Relaxed structures: Ti4MoSi3

Hydrostatic pressure was applied to Ti4MoSi3. The atoms and the lattice relaxed at each pressure.

Ti4MoSi3 (Cmmm), relaxed in PBEsol (GPAW):
{"group": "Cmmm", "cell": {"a": 5.622, "b": 11.55, "c": 3.564}, "sites": [["Mo", "2d", 0, 0, 0.5], ["Si", "2c", 0, 0.5, 0.5], ["Si", "4j", 0, 0.2386, 0.5], ["Ti", "8p", 0.2427, 0.3722, 0]]}

Ti4MoSi3 (Cmmm), at 2 GPa, relaxed in r2SCAN (VASP):
{"group": "Cmmm", "cell": {"a": 5.62, "b": 11.589, "c": 3.583}, "sites": [["Mo", "2d", 0, 0, 0.5], ["Si", "2c", 0, 0.5, 0.5], ["Si", "4j", 0, 0.2393, 0.5], ["Ti", "8p", 0.2432, 0.3719, 0]]}

Ti4MoSi3 (Cmmm), at 2 GPa, relaxed in PBEsol (GPAW):
{"group": "Cmmm", "cell": {"a": 5.599, "b": 11.502, "c": 3.552}, "sites": [["Mo", "2d", 0, 0, 0.5], ["Si", "2c", 0, 0.5, 0.5], ["Si", "4j", 0, 0.239, 0.5], ["Ti", "8p", 0.2427, 0.3722, 0]]}

Ti4MoSi3 (Cmmm), at 4 GPa, relaxed in r2SCAN (VASP):
{"group": "Cmmm", "cell": {"a": 5.599, "b": 11.543, "c": 3.569}, "sites": [["Mo", "2d", 0, 0, 0.5], ["Si", "2c", 0, 0.5, 0.5], ["Si", "4j", 0, 0.2397, 0.5], ["Ti", "8p", 0.2432, 0.3719, 0]]}

Ti4MoSi3 (Cmmm), at 4 GPa, relaxed in PBEsol (GPAW):
{"group": "Cmmm", "cell": {"a": 5.578, "b": 11.458, "c": 3.539}, "sites": [["Mo", "2d", 0, 0, 0.5], ["Si", "2c", 0, 0.5, 0.5], ["Si", "4j", 0, 0.2393, 0.5], ["Ti", "8p", 0.2428, 0.3722, 0]]}

Ti4MoSi3 (Cmmm), at 6 GPa, relaxed in r2SCAN (VASP):
{"group": "Cmmm", "cell": {"a": 5.579, "b": 11.499, "c": 3.557}, "sites": [["Mo", "2d", 0, 0, 0.5], ["Si", "2c", 0, 0.5, 0.5], ["Si", "4j", 0, 0.24, 0.5], ["Ti", "8p", 0.2433, 0.3719, 0]]}

Ti4MoSi3 (Cmmm), at 6 GPa, relaxed in PBEsol (GPAW):
{"group": "Cmmm", "cell": {"a": 5.558, "b": 11.416, "c": 3.527}, "sites": [["Mo", "2d", 0, 0, 0.5], ["Si", "2c", 0, 0.5, 0.5], ["Si", "4j", 0, 0.2396, 0.5], ["Ti", "8p", 0.2429, 0.3721, 0]]}

Ti4MoSi3 (Cmmm), at 8 GPa, relaxed in r2SCAN (VASP):
{"group": "Cmmm", "cell": {"a": 5.559, "b": 11.456, "c": 3.545}, "sites": [["Mo", "2d", 0, 0, 0.5], ["Si", "2c", 0, 0.5, 0.5], ["Si", "4j", 0, 0.2403, 0.5], ["Ti", "8p", 0.2434, 0.3719, 0]]}

Ti4MoSi3 (Cmmm), at 8 GPa, relaxed in PBEsol (GPAW):
{"group": "Cmmm", "cell": {"a": 5.538, "b": 11.376, "c": 3.516}, "sites": [["Mo", "2d", 0, 0, 0.5], ["Si", "2c", 0, 0.5, 0.5], ["Si", "4j", 0, 0.2399, 0.5], ["Ti", "8p", 0.243, 0.3721, 0]]}
